Relaxed structures: Ge4H

The hydrogen that caps both faces of a (0001) film of Ge was replaced by F, Cl or Br. The film has 10 atoms in its cell. They relaxed, at the in-plane lattice that an earlier step gave it.

A sheet of Ge4H, with Cl for the outermost H, relaxed in PBE (VASP):
10
Lattice="4.0746 0 0 -2.0373 3.5287 0 0 0 28.0321" pbc="T T F"
Cl 2.037 1.176 6.465
Ge 2.037 1.176 8.641
Ge 0 0 9.43
Ge 0 0 11.92
Ge 0 2.352 12.762
Ge 0 2.352 15.27
Ge 0 0 16.112
Ge 0 0 18.602
Ge 2.037 1.176 19.391
Cl 2.037 1.176 21.567
